Ta4Ge3Sn (Pm)

Ta4Ge3Sn was built from Si4Ge3Sn (Pm; itself made from Ge by substitution) by replacing Si by Ta.

How was it computed?
Our DFT code relaxed the cell in r2SCAN, with our DFT code's soft PAW datasets, plane waves to 500 eV, Gaussian smearing of 0.1 eV. A copy was also relaxed with the hybrid HSE06 (our DFT code) and PBEsol (our DFT code).

Computing times, on virtual CPUs of a shared AMD EPYC server
Method | k-points | One run
r2SCAN (our DFT code) | 5×8×5 | 88 s on 1 CPU
PBEsol (our DFT code) | 5×8×5 | 67 s on 1 CPU
r2SCAN-L (VASP) | 5×8×5 | not given
r2SCAN+SOC (our DFT code) | 5×8×5 | 2.2 min on 2 CPUs
HSE06 (our DFT code) | 5×8×5 | 2.3 min on 4 CPUs
HISS+SOC (our DFT code) | 5×8×5 | 7 min on 16 CPUs
One run is the wall time to compute the 8-atom cell from scratch, at fixed geometry with those k-points, plus any analysis of its bands, orbitals and charges, which differs between methods.

An atom moved by 1.9 Å as the cell relaxed, so its bonds may not be those that it was built with. The cell's proportions changed by 72% as it relaxed. A machine-learned potential finds that this structure, once disturbed, distorts and gains at least 118 meV per atom. HSE06 tends to make a metal's bands too wide and its moments too large, so a GGA is often nearer to measurement. The density of states is a broadened average over interpolated bands, and can be 20% or more from the value at the Fermi level itself.

What does the calculation predict?
Formation energy (eV/atom): r2SCAN gives 0.196, HSE06 gives 0.142, PBEsol gives 0.127
Volume per atom (Å³): r2SCAN gives 19.03, HSE06 gives 18.96, PBEsol gives 18.65
Density of states at E_F (states/eV per atom): r2SCAN gives 0.51, HSE06 gives 0.42, PBEsol gives 0.55
Highest phonon at Γ (cm⁻¹): r2SCAN gives 233, HSE06 gives 238, PBEsol gives 232

It has no band gap in r2SCAN, and the states at the Fermi level are mainly Ta d. It has none in HSE06 or HISS+SOC either.

What is known of its stability?
At 0 K, r2SCAN finds it unstable, with imaginary vibration at the zone centre (down to 77i cm⁻¹). In r2SCAN it is unstable against its elements.

Where are the atoms?
The crystal is monoclinic (Pm). Its primitive cell in extended XYZ format, in Å:
8
Lattice="7.8136 0 0.7385 0 2.872 0 0.7719 0 6.8575" pbc="T T T"
Ta 4.444 0 0.7
Ta 2.923 0 2.993
Ta 5.806 1.436 2.87
Ta 8.038 0 7.534
Ge 6.653 0 5.025
Ge 1.151 1.436 4.619
Ge 1.302 1.436 1.32
Sn 4.027 1.436 5.324